Relaxed structures: W2S3Se

In W2S3Se, every W atom was replaced by Nb, Mo, Sn or Re. Each began in the structure of W2S3Se, and the atoms and the lattice relaxed within its symmetry.

Nb2S3Se (Pm), relaxed in PBE+D3(BJ) (GPAW):
{"group": "Pm", "cell": {"a": 5.772, "b": 3.33, "c": 6.266, "beta": 107.61}, "sites": [["Nb", "1a", 0.9937, 0, 0.0061], ["Nb", "1b", 0.5094, 0.5, 0.003], ["S", "1a", 0.5806, 0, 0.7389], ["S", "1a", 0.7515, 0, 0.2662], ["S", "1b", 0.2532, 0.5, 0.2558], ["Se", "1b", 0.0743, 0.5, 0.7178]]}

Mo2S3Se (Pm), relaxed in PBE+D3(BJ) (GPAW):
{"group": "Pm", "cell": {"a": 5.51, "b": 3.184, "c": 6.35, "beta": 106.72}, "sites": [["Mo", "1a", 0.9986, 0, 0.0037], ["Mo", "1b", 0.5034, 0.5, 0.0023], ["S", "1a", 0.583, 0, 0.7469], ["S", "1a", 0.751, 0, 0.2589], ["S", "1b", 0.2527, 0.5, 0.2554], ["Se", "1b", 0.0739, 0.5, 0.7206]]}

Re2S3Se (Pm), relaxed in PBE+D3(BJ) (GPAW):
{"group": "Pm", "cell": {"a": 5.75, "b": 3.045, "c": 6.368, "beta": 106.76}, "sites": [["Re", "1a", 0.9512, 0, 0.0036], ["Re", "1b", 0.5365, 0.5, 0.0046], ["S", "1a", 0.575, 0, 0.7263], ["S", "1a", 0.7525, 0, 0.2813], ["S", "1b", 0.2484, 0.5, 0.2248], ["Se", "1b", 0.0991, 0.5, 0.7472]]}

Sn2S3Se (Pm), held on the lattice of W2S3Se, relaxed in PBE+D3(BJ) (GPAW):
{"group": "Pm", "cell": {"a": 5.516, "b": 3.187, "c": 6.401, "beta": 106.6}, "sites": [["S", "1a", 0.6602, 0, 0.7311], ["S", "1a", 0.6896, 0, 0.2552], ["S", "1b", 0.2984, 0.5, 0.4055], ["Se", "1b", 0.0164, 0.5, 0.5781], ["Sn", "1a", 0.0442, 0, 0.0802], ["Sn", "1b", 0.4538, 0.5, 0.9377]]}
